Crystal record: Eu2AuAsP (Cmc21)

The starting structure is that of Ca2CdAs2 (Cmc21), with Ca replaced by Eu, Cd replaced by Au, and the As on one of its sites replaced by P.

VASP relaxed the atoms and the lattice in PBE+U, with PBE PAW potentials (P, As, Eu, Au), a 520 eV cutoff, Gaussian smearing of 0.1 eV, U = 6 eV on Eu f and 6×4×6 k-points along the computed cell's own vectors. The spins are collinear and spin–orbit coupling is left out, so no moment has an orbital part. An atom's moment is the part within a sphere round it, so the atoms' moments needn't add up to the cell's. In a test, a search of spin orders like the one below ended with antiparallel spins for three in four known antiferromagnets, and with parallel ones for seven in eight ferromagnets.

Computing times, on virtual CPUs of a shared Intel Xeon server
Method | k-points | Work | Runs | Total CPU time
PBE+U (VASP) | 6×4×6 | 1 cell of 10 atoms, relaxed | 8 | 95 h
A total includes any relaxation, mostly from another method's geometry, and further runs for band edges, spin states, other properties or references, whose cells and meshes can differ.

The PBE+U formation energy is against the pure elements, each relaxed by the same method, and has no fitted corrections. In a test on known compounds, such values lay typically 0.05 eV per atom from measured enthalpies, and over 0.18 in one case of ten. It doesn't show whether the crystal is stable against other compounds.

The crystal is orthorhombic, Cmc21 (No. 36), with a = 4.099 Å, b = 18.173 Å, c = 7.121 Å. These and the sites are of the conventional cell, and the computed one has 10 atoms.

Element | Site | Position | Spin moment in PBE+U (μB)
P | 4a | 0, 0.0718, 0.5369 | −0.07
As | 4a | 0, 0.6718, 0.0358 | −0.04
Eu | 4a | 0, 0.3030, 0.0365 | 6.70
Eu | 4a | 0, 0.5217, 0.2420 | 6.69
Au | 4a | 0, 0.1235, 0.8532 | −0.02

Net spin moment of the 10-atom cell: PBE+U gives 27.75 μB
Formation energy: PBE+U gives −0.887 eV/atom
Volume: PBE+U gives 26.52 Å³ per atom

In PBE+U the state given has parallel spins, and no gap or one of under 0.1 eV. Its spins started with sizes of 7 μB on Eu. The crystal was first relaxed from a start with parallel spins, and one other pattern of signs was then tried at that geometry. The first state is the one given. The other had antiparallel spins that cancel, and lay within 1 meV per atom of Eu of it, above or below. So small a difference leaves the true order open. The relaxation kept the symmetry of the atoms and their starting spins. Any distortions of under 0.02 Å were then averaged out.